Relaxed structures: TiNiAl2

In TiNiAl2, every Ni atom was replaced by Co or Pt. Each began in the structure of TiNiAl2, and the atoms and the lattice relaxed within its symmetry.

TiNiAl2 (P4/mmm), relaxed in LAK (VASP):
{"group": "P4/mmm", "cell": {"a": 2.872, "c": 6.883}, "sites": [["Al", "2h", 0.5, 0.5, 0.2882], ["Ni", "1b", 0, 0, 0.5], ["Ti", "1a", 0, 0, 0]]}

TiNiAl2 (P4/mmm), relaxed in TM (VASP):
{"group": "P4/mmm", "cell": {"a": 2.831, "c": 6.835}, "sites": [["Al", "2h", 0.5, 0.5, 0.288], ["Ni", "1b", 0, 0, 0.5], ["Ti", "1a", 0, 0, 0]]}

TiCoAl2 (P4/mmm), relaxed in LAK (VASP):
{"group": "P4/mmm", "cell": {"a": 2.833, "c": 6.951}, "sites": [["Al", "2h", 0.5, 0.5, 0.2919], ["Co", "1b", 0, 0, 0.5], ["Ti", "1a", 0, 0, 0]]}

TiCoAl2 (P4/mmm), relaxed in TM (VASP):
{"group": "P4/mmm", "cell": {"a": 2.807, "c": 6.855}, "sites": [["Al", "2h", 0.5, 0.5, 0.2917], ["Co", "1b", 0, 0, 0.5], ["Ti", "1a", 0, 0, 0]]}

TiPtAl2 (P4/mmm), relaxed in LAK (VASP):
{"group": "P4/mmm", "cell": {"a": 2.921, "c": 7.258}, "sites": [["Al", "2h", 0.5, 0.5, 0.2697], ["Pt", "1b", 0, 0, 0.5], ["Ti", "1a", 0, 0, 0]]}

TiPtAl2 (P4/mmm), relaxed in TM (VASP):
{"group": "P4/mmm", "cell": {"a": 2.892, "c": 7.198}, "sites": [["Al", "2h", 0.5, 0.5, 0.2675], ["Pt", "1b", 0, 0, 0.5], ["Ti", "1a", 0, 0, 0]]}

TiPtAl2 (P4/mmm), held on the lattice of TiNiAl2, relaxed in LAK (VASP):
{"group": "P4/mmm", "cell": {"a": 2.872, "c": 6.883}, "sites": [["Al", "2h", 0.5, 0.5, 0.2665], ["Pt", "1b", 0, 0, 0.5], ["Ti", "1a", 0, 0, 0]]}

TiPtAl2 (P4/mmm), held on the lattice of TiNiAl2, relaxed in TM (VASP):
{"group": "P4/mmm", "cell": {"a": 2.831, "c": 6.833}, "sites": [["Al", "2h", 0.5, 0.5, 0.2634], ["Pt", "1b", 0, 0, 0.5], ["Ti", "1a", 0, 0, 0]]}
